Crystal record: LaYGaZn (F-43m)

This crystal was built from LaYGaAl (F-43m) by replacing Al by Zn.

Method
r2SCAN: meta-GGA DFT (our DFT code), gave the structure
HSE06: hybrid DFT (our DFT code), relaxed for itself

Computing times, on virtual CPUs of a shared AMD EPYC server
Method | k-points | One run
r2SCAN (our DFT code) | 9×9×9 | 26 s on 1 CPU
r2SCAN+D3(BJ) (our DFT code) | 9×9×9 | 21 s on 1 CPU
OFR2 (VASP) | 9×9×9 | not given
HSE06 (our DFT code) | 7×7×7 | 32 s on 4 CPUs
HSE12 (our DFT code) | 7×7×7 | 43 s on 4 CPUs
One run is the wall time to compute the 4-atom cell from scratch, at fixed geometry with those k-points, plus any analysis of its bands, orbitals and charges, which differs between methods.

The plasma energy is the unscreened one, from the bands' slopes on the Fermi surface, which was sampled on a fine grid of its own, and not on the k-mesh. It is not the plasmon's energy, which is shifted by transitions between bands. Among metals that have been measured, Drude fits to optical data mostly come within 10% of such values for simple and noble metals. They are up to about 40% lower for transition metals and their compounds, and lower still for strongly correlated ones. The resistivity is only the part that phonons cause in a perfect, ordered crystal, by the Boltzmann equation with harmonic phonons and no thermal expansion. In tests, half of 74 compounds measured 1.1 to 2 times r2SCAN's value, or 1.2 to 2.1 times PBEsol's, in part from their defects. A quarter measured more, carbides often several times as much, and a few about a third less than was computed. HSE06 tends to make a metal's bands too wide and its moments too large, so a GGA is often nearer to measurement.

Structure
The crystal is cubic (F-43m). Its primitive cell in extended XYZ format, in Å:
4
Lattice="0 3.6737 3.6737 3.6737 0 3.6737 3.6737 3.6737 0" pbc="T T T"
Zn 1.837 1.837 1.837
Ga 5.511 5.511 5.511
Y 3.674 3.674 3.674
La 0 0 0

Properties
Formation energy (eV/atom): r2SCAN gives −0.512, HSE06 gives −0.530
Volume per atom (Å³): r2SCAN gives 24.79, HSE06 gives 24.99
Resistivity from phonons at 300 K (mean over directions), in μΩ cm: r2SCAN gives 53.3
Drude plasma energy (mean over directions), in eV: r2SCAN gives 3.48

It has no band gap in r2SCAN, and the states at the Fermi level are mainly Y d and La d. It has none in HSE06 or HSE12 either. PBEsol in our DFT code disagrees on the resistivity from phonons at 300 K (mean over directions), giving 71.0 μΩ cm.

Stability
At 0 K, r2SCAN finds no imaginary vibration in a supercell of 32 atoms.